Relaxed structures: HfSe2

Biaxial strain was applied to HfSe2 in the (0001) plane. Positive strain is tensile. The atoms and the rest of the lattice relaxed, so that the only stress is the imposed one.

HfSe2 (P-3m1), +2% biaxial strain in the (0001) plane, relaxed in PBE+D3(BJ) (GPAW):
{"group": "P-3m1", "cell": {"a": 3.79, "c": 6.016}, "sites": [["Hf", "1a", 0, 0, 0], ["Se", "2d", "1/3", "2/3", 0.2585]]}
